Relaxed structures: Li3AsO4

Biaxial strain was applied to Li3AsO4 in the (001) plane. Positive strain is tensile. The atoms and the rest of the lattice relaxed, so that the only stress is the imposed one.

Li3AsO4 (P-43n), relaxed in HSE06 (VASP):
{"group": "P-43n", "cell": {"a": 5.473}, "sites": [["As", "2a", 0, 0, 0], ["Li", "6c", 0, 0.25, 0.5], ["O", "8e", 0.1789, 0.1789, 0.1789]]}

Li3AsO4 (P-43n), relaxed in LDA (GPAW):
{"group": "P-43n", "cell": {"a": 5.42}, "sites": [["As", "2a", 0, 0, 0], ["Li", "6c", 0, 0.25, 0.5], ["O", "8e", 0.1818, 0.1818, 0.1818]]}

Li3AsO4 (P-43n), -3% biaxial strain in the (001) plane, relaxed in HSE06 (VASP):
{"group": "P-42c", "cell": {"a": 5.309, "c": 5.581}, "sites": [["As", "2d", 0, 0.5, 0.25], ["Li", "2e", 0, 0, 0], ["Li", "4h", 0.2494, 0.5, 0.75], ["O", "8n", 0.1846, 0.3164, 0.0753]]}

Li3AsO4 (P-43n), -3% biaxial strain in the (001) plane, relaxed in PBEsol (VASP):
{"group": "P-42c", "cell": {"a": 5.31, "c": 5.575}, "sites": [["As", "2d", 0, 0.5, 0.25], ["Li", "2e", 0, 0, 0], ["Li", "4h", 0.2489, 0.5, 0.75], ["O", "8n", 0.1866, 0.3147, 0.0724]]}

Li3AsO4 (P-43n), -3% biaxial strain in the (001) plane, relaxed in r2SCAN (VASP):
{"group": "P-42c", "cell": {"a": 5.302, "c": 5.556}, "sites": [["As", "2d", 0, 0.5, 0.25], ["Li", "2e", 0, 0, 0], ["Li", "4h", 0.2496, 0.5, 0.75], ["O", "8n", 0.1853, 0.316, 0.0732]]}

Li3AsO4 (P-43n), -1.5% biaxial strain in the (001) plane, relaxed in HSE06 (VASP):
{"group": "P-42c", "cell": {"a": 5.391, "c": 5.522}, "sites": [["As", "2d", 0, 0.5, 0.25], ["Li", "2e", 0, 0, 0], ["Li", "4h", 0.25, 0.5, 0.75], ["O", "8n", 0.1818, 0.3188, 0.0731]]}

Li3AsO4 (P-43n), -1.5% biaxial strain in the (001) plane, relaxed in PBEsol (VASP):
{"group": "P-42c", "cell": {"a": 5.392, "c": 5.52}, "sites": [["As", "2d", 0, 0.5, 0.25], ["Li", "2e", 0, 0, 0], ["Li", "4h", 0.2496, 0.5, 0.75], ["O", "8n", 0.1838, 0.3168, 0.0705]]}

Li3AsO4 (P-43n), -1.5% biaxial strain in the (001) plane, relaxed in r2SCAN (VASP):
{"group": "P-42c", "cell": {"a": 5.384, "c": 5.504}, "sites": [["As", "2d", 0, 0.5, 0.25], ["Li", "2e", 0, 0, 0], ["Li", "4h", 0.2509, 0.5, 0.75], ["O", "8n", 0.1826, 0.3181, 0.0715]]}

Li3AsO4 (P-43n), +1.5% biaxial strain in the (001) plane, relaxed in HSE06 (VASP):
{"group": "P-42c", "cell": {"a": 5.555, "c": 5.43}, "sites": [["As", "2d", 0, 0.5, 0.25], ["Li", "2e", 0, 0, 0], ["Li", "4h", 0.2498, 0.5, 0.75], ["O", "8n", 0.1761, 0.3233, 0.0693]]}

Li3AsO4 (P-43n), +1.5% biaxial strain in the (001) plane, relaxed in PBEsol (VASP):
{"group": "P-42c", "cell": {"a": 5.556, "c": 5.433}, "sites": [["As", "2d", 0, 0.5, 0.25], ["Li", "2e", 0, 0, 0], ["Li", "4h", 0.25, 0.5, 0.75], ["O", "8n", 0.1783, 0.321, 0.0674]]}

Li3AsO4 (P-43n), +1.5% biaxial strain in the (001) plane, relaxed in r2SCAN (VASP):
{"group": "P-42c", "cell": {"a": 5.548, "c": 5.423}, "sites": [["As", "2d", 0, 0.5, 0.25], ["Li", "2e", 0, 0, 0], ["Li", "4h", 0.2497, 0.5, 0.75], ["O", "8n", 0.1771, 0.3221, 0.0685]]}

Li3AsO4 (P-43n), +3% biaxial strain in the (001) plane, relaxed in HSE06 (VASP):
{"group": "P-42c", "cell": {"a": 5.637, "c": 5.393}, "sites": [["As", "2d", 0, 0.5, 0.25], ["Li", "2e", 0, 0, 0], ["Li", "4h", 0.2491, 0.5, 0.75], ["O", "8n", 0.1733, 0.3254, 0.0676]]}

Li3AsO4 (P-43n), +3% biaxial strain in the (001) plane, relaxed in PBEsol (VASP):
{"group": "P-42c", "cell": {"a": 5.638, "c": 5.397}, "sites": [["As", "2d", 0, 0.5, 0.25], ["Li", "2e", 0, 0, 0], ["Li", "4h", 0.2496, 0.5, 0.75], ["O", "8n", 0.1755, 0.323, 0.066]]}

Li3AsO4 (P-43n), +3% biaxial strain in the (001) plane, relaxed in r2SCAN (VASP):
{"group": "P-42c", "cell": {"a": 5.63, "c": 5.384}, "sites": [["As", "2d", 0, 0.5, 0.25], ["Li", "2e", 0, 0, 0], ["Li", "4h", 0.2495, 0.5, 0.75], ["O", "8n", 0.1744, 0.3242, 0.067]]}

Li3AsO4 (P-43n), +3% biaxial strain in the (001) plane, relaxed in LDA (GPAW):
{"group": "P-42c", "cell": {"a": 5.582, "c": 5.342}, "sites": [["As", "2d", 0, 0.5, 0.25], ["Li", "2e", 0, 0, 0], ["Li", "4h", 0.2502, 0.5, 0.75], ["O", "8n", 0.1764, 0.322, 0.0656]]}

Li3AsO4 (P-43n), +3% biaxial strain in the (001) plane, other dimensions held, relaxed in HSE06 (VASP):
{"group": "P-42c", "cell": {"a": 5.637, "c": 5.473}, "sites": [["As", "2d", 0, 0.5, 0.25], ["Li", "2e", 0, 0, 0], ["Li", "4h", 0.249, 0.5, 0.75], ["O", "8n", 0.1736, 0.3255, 0.0701]]}

Li3AsO4 (P-43n), +3% biaxial strain in the (001) plane, other dimensions held, relaxed in PBEsol (VASP):
{"group": "P-42c", "cell": {"a": 5.638, "c": 5.474}, "sites": [["As", "2d", 0, 0.5, 0.25], ["Li", "2e", 0, 0, 0], ["Li", "4h", 0.2495, 0.5, 0.75], ["O", "8n", 0.1758, 0.3232, 0.0682]]}

Li3AsO4 (P-43n), +3% biaxial strain in the (001) plane, other dimensions held, relaxed in r2SCAN (VASP):
{"group": "P-42c", "cell": {"a": 5.63, "c": 5.466}, "sites": [["As", "2d", 0, 0.5, 0.25], ["Li", "2e", 0, 0, 0], ["Li", "4h", 0.2492, 0.5, 0.75], ["O", "8n", 0.1747, 0.3244, 0.0693]]}
